Relaxed structures: Ga3AlP4

A uniaxial stress strained Ga3AlP4 along [0001]. Positive strain is tensile. The atoms and the rest of the lattice relaxed, so that the only stress is the imposed one.

Ga3AlP4 (P3m1), relaxed in rSCAN (GPAW):
{"group": "P3m1", "cell": {"a": 3.861, "c": 12.721}, "sites": [["Al", "1a", 0, 0, 0.2495], ["Ga", "1a", 0, 0, 0.75], ["Ga", "1c", "2/3", "1/3", 0.0004], ["Ga", "1c", "2/3", "1/3", 0.5], ["P", "1a", 0, 0, 0.4362], ["P", "1a", 0, 0, 0.9371], ["P", "1c", "2/3", "1/3", 0.1877], ["P", "1c", "2/3", "1/3", 0.687]]}

Ga3AlP4 (P3m1), -2% uniaxial strain along [0001], relaxed in PBEsol (VASP):
{"group": "P3m1", "cell": {"a": 3.853, "c": 12.394}, "sites": [["Al", "1a", 0, 0, 0.2486], ["Ga", "1a", 0, 0, 0.7491], ["Ga", "1c", "2/3", "1/3", 0.4996], ["Ga", "1c", "2/3", "1/3", 0.9989], ["P", "1a", 0, 0, 0.4382], ["P", "1a", 0, 0, 0.9378], ["P", "1c", "2/3", "1/3", 0.1876], ["P", "1c", "2/3", "1/3", 0.6882]]}

Ga3AlP4 (P3m1), -2% uniaxial strain along [0001], relaxed in LDA (GPAW):
{"group": "P3m1", "cell": {"a": 3.848, "c": 12.372}, "sites": [["Al", "1a", 0, 0, 0.2484], ["Ga", "1a", 0, 0, 0.7491], ["Ga", "1c", "2/3", "1/3", 0.4991], ["Ga", "1c", "2/3", "1/3", 0.9995], ["P", "1a", 0, 0, 0.4371], ["P", "1a", 0, 0, 0.9381], ["P", "1c", "2/3", "1/3", 0.1887], ["P", "1c", "2/3", "1/3", 0.688]]}

Ga3AlP4 (P3m1), -2% uniaxial strain along [0001], relaxed in rSCAN (GPAW):
{"group": "P3m1", "cell": {"a": 3.875, "c": 12.467}, "sites": [["Al", "1a", 0, 0, 0.2485], ["Ga", "1a", 0, 0, 0.7492], ["Ga", "1c", "2/3", "1/3", 0.499], ["Ga", "1c", "2/3", "1/3", 0.9997], ["P", "1a", 0, 0, 0.4369], ["P", "1a", 0, 0, 0.938], ["P", "1c", "2/3", "1/3", 0.1888], ["P", "1c", "2/3", "1/3", 0.6878]]}

Ga3AlP4 (P3m1), -1% uniaxial strain along [0001], relaxed in PBEsol (VASP):
{"group": "P3m1", "cell": {"a": 3.846, "c": 12.521}, "sites": [["Al", "1a", 0, 0, 0.2492], ["Ga", "1a", 0, 0, 0.7496], ["Ga", "1c", "2/3", "1/3", 0.5001], ["Ga", "1c", "2/3", "1/3", 0.9993], ["P", "1a", 0, 0, 0.4378], ["P", "1a", 0, 0, 0.9373], ["P", "1c", "2/3", "1/3", 0.187], ["P", "1c", "2/3", "1/3", 0.6878]]}

Ga3AlP4 (P3m1), -1% uniaxial strain along [0001], relaxed in LDA (GPAW):
{"group": "P3m1", "cell": {"a": 3.84, "c": 12.498}, "sites": [["Al", "1a", 0, 0, 0.249], ["Ga", "1a", 0, 0, 0.7496], ["Ga", "1c", "2/3", "1/3", 0.4996], ["Ga", "1c", "2/3", "1/3", 0.9999], ["P", "1a", 0, 0, 0.4367], ["P", "1a", 0, 0, 0.9376], ["P", "1c", "2/3", "1/3", 0.1881], ["P", "1c", "2/3", "1/3", 0.6875]]}

Ga3AlP4 (P3m1), -1% uniaxial strain along [0001], relaxed in rSCAN (GPAW):
{"group": "P3m1", "cell": {"a": 3.868, "c": 12.594}, "sites": [["Al", "1a", 0, 0, 0.249], ["Ga", "1a", 0, 0, 0.7496], ["Ga", "1c", "2/3", "1/3", 0.0001], ["Ga", "1c", "2/3", "1/3", 0.4996], ["P", "1a", 0, 0, 0.4365], ["P", "1a", 0, 0, 0.9376], ["P", "1c", "2/3", "1/3", 0.1882], ["P", "1c", "2/3", "1/3", 0.6874]]}

Ga3AlP4 (P3m1), +1% uniaxial strain along [0001], relaxed in PBEsol (VASP):
{"group": "P3m1", "cell": {"a": 3.832, "c": 12.773}, "sites": [["Al", "1a", 0, 0, 0.25], ["Ga", "1a", 0, 0, 0.7504], ["Ga", "1c", "2/3", "1/3", 0.501], ["Ga", "1c", "2/3", "1/3", 0], ["P", "1a", 0, 0, 0.4371], ["P", "1a", 0, 0, 0.9365], ["P", "1c", "2/3", "1/3", 0.186], ["P", "1c", "2/3", "1/3", 0.687]]}

Ga3AlP4 (P3m1), +1% uniaxial strain along [0001], relaxed in LDA (GPAW):
{"group": "P3m1", "cell": {"a": 3.825, "c": 12.751}, "sites": [["Al", "1a", 0, 0, 0.2499], ["Ga", "1a", 0, 0, 0.7505], ["Ga", "1c", "2/3", "1/3", 0.0006], ["Ga", "1c", "2/3", "1/3", 0.5006], ["P", "1a", 0, 0, 0.4361], ["P", "1a", 0, 0, 0.9367], ["P", "1c", "2/3", "1/3", 0.1869], ["P", "1c", "2/3", "1/3", 0.6867]]}

Ga3AlP4 (P3m1), +1% uniaxial strain along [0001], relaxed in rSCAN (GPAW):
{"group": "P3m1", "cell": {"a": 3.854, "c": 12.849}, "sites": [["Al", "1a", 0, 0, 0.2498], ["Ga", "1a", 0, 0, 0.7504], ["Ga", "1c", "2/3", "1/3", 0.0007], ["Ga", "1c", "2/3", "1/3", 0.5004], ["P", "1a", 0, 0, 0.4359], ["P", "1a", 0, 0, 0.9368], ["P", "1c", "2/3", "1/3", 0.1872], ["P", "1c", "2/3", "1/3", 0.6867]]}

Ga3AlP4 (P3m1), +2% uniaxial strain along [0001], relaxed in PBEsol (VASP):
{"group": "P3m1", "cell": {"a": 3.826, "c": 12.9}, "sites": [["Al", "1a", 0, 0, 0.2504], ["Ga", "1a", 0, 0, 0.7508], ["Ga", "1c", "2/3", "1/3", 0.0002], ["Ga", "1c", "2/3", "1/3", 0.5014], ["P", "1a", 0, 0, 0.4368], ["P", "1a", 0, 0, 0.9361], ["P", "1c", "2/3", "1/3", 0.1855], ["P", "1c", "2/3", "1/3", 0.6867]]}

Ga3AlP4 (P3m1), +2% uniaxial strain along [0001], relaxed in LDA (GPAW):
{"group": "P3m1", "cell": {"a": 3.818, "c": 12.877}, "sites": [["Al", "1a", 0, 0, 0.2502], ["Ga", "1a", 0, 0, 0.7508], ["Ga", "1c", "2/3", "1/3", 0.0009], ["Ga", "1c", "2/3", "1/3", 0.501], ["P", "1a", 0, 0, 0.4358], ["P", "1a", 0, 0, 0.9363], ["P", "1c", "2/3", "1/3", 0.1865], ["P", "1c", "2/3", "1/3", 0.6864]]}

Ga3AlP4 (P3m1), +2% uniaxial strain along [0001], relaxed in rSCAN (GPAW):
{"group": "P3m1", "cell": {"a": 3.848, "c": 12.976}, "sites": [["Al", "1a", 0, 0, 0.2502], ["Ga", "1a", 0, 0, 0.7508], ["Ga", "1c", "2/3", "1/3", 0.001], ["Ga", "1c", "2/3", "1/3", 0.5008], ["P", "1a", 0, 0, 0.4356], ["P", "1a", 0, 0, 0.9364], ["P", "1c", "2/3", "1/3", 0.1868], ["P", "1c", "2/3", "1/3", 0.6864]]}

Ga3AlP4 (P3m1), +2% uniaxial strain along [0001], other dimensions held, relaxed in PBEsol (VASP):
{"group": "P3m1", "cell": {"a": 3.839, "c": 12.9}, "sites": [["Al", "1a", 0, 0, 0.2502], ["Ga", "1a", 0, 0, 0.7506], ["Ga", "1c", "2/3", "1/3", 0.0001], ["Ga", "1c", "2/3", "1/3", 0.5013], ["P", "1a", 0, 0, 0.4369], ["P", "1a", 0, 0, 0.9362], ["P", "1c", "2/3", "1/3", 0.1857], ["P", "1c", "2/3", "1/3", 0.6868]]}

Ga3AlP4 (P3m1), +2% uniaxial strain along [0001], other dimensions held, relaxed in LDA (GPAW):
{"group": "P3m1", "cell": {"a": 3.833, "c": 12.877}, "sites": [["Al", "1a", 0, 0, 0.2501], ["Ga", "1a", 0, 0, 0.7507], ["Ga", "1c", "2/3", "1/3", 0.0008], ["Ga", "1c", "2/3", "1/3", 0.5009], ["P", "1a", 0, 0, 0.4359], ["P", "1a", 0, 0, 0.9365], ["P", "1c", "2/3", "1/3", 0.1866], ["P", "1c", "2/3", "1/3", 0.6865]]}

Ga3AlP4 (P3m1), +2% uniaxial strain along [0001], other dimensions held, relaxed in rSCAN (GPAW):
{"group": "P3m1", "cell": {"a": 3.861, "c": 12.976}, "sites": [["Al", "1a", 0, 0, 0.25], ["Ga", "1a", 0, 0, 0.7506], ["Ga", "1c", "2/3", "1/3", 0.0009], ["Ga", "1c", "2/3", "1/3", 0.5007], ["P", "1a", 0, 0, 0.4358], ["P", "1a", 0, 0, 0.9366], ["P", "1c", "2/3", "1/3", 0.187], ["P", "1c", "2/3", "1/3", 0.6865]]}
